Computed properties of Co3P2Cl2 (C2/m)

Co3P2Cl2 was modelled from Ni3P2Cl2 (C2/m; itself made from Ni3Se4 by substitution) by replacing Ni by Co.

VASP relaxed the cell in PBE, with PBE PAW potentials (P, Cl, Co), a 500 eV cutoff, Gaussian smearing of 0.1 eV. A copy was also relaxed with the machine-learned potential MACE-MPA-0.

Computing times, on virtual CPUs of a shared server
Method | k-points | One run
PBE (VASP) | 11×6×11 | 3.2 min on 8 CPUs
MACE-MPA-0 | n/a | under 1 s on 1 CPU
One run is the wall time to compute the 7-atom cell from scratch, at fixed geometry with those k-points, plus any analysis of its bands, orbitals and charges, which differs between methods.

The density of states is a broadened average over interpolated bands, and can be 20% or more from the value at the Fermi level itself. The formation energy's elemental references include orthorhombic P. The spins were started parallel, and another order may lie lower.

The crystal is monoclinic (C2/m). Its primitive cell in JSON:
{"lattice_angstrom": [[0.0, 3.1963, 0.0], [-2.8053, 0.0, 5.6716], [5.695, -1.5981, 0.1154]], "species": ["P", "P", "Cl", "Cl", "Co", "Co", "Co"], "fractional": [[0.3464, 0.0073, 0.6928], [0.6536, 0.9927, 0.3072], [0.882, 0.5537, 0.7641], [0.118, 0.4463, 0.2359], [0.0, 0.0, 0.0], [0.7487, 0.7534, 0.4973], [0.2513, 0.2466, 0.5027]]}

Formation energy (eV/atom): PBE gives −0.354, MACE-MPA-0 gives −0.382
Spin moment per atom (μB): PBE gives 0.31
Volume per atom (Å³): PBE gives 14.90, MACE-MPA-0 gives 14.78
Bulk modulus (GPa): MACE-MPA-0 gives 86
Density of states at E_F (states/eV per atom): PBE gives 0.53

It has no band gap in PBE, and the states at the Fermi level are mainly Co d.

At 0 K, MACE-MPA-0 finds no imaginary vibration in a supercell of 14 atoms.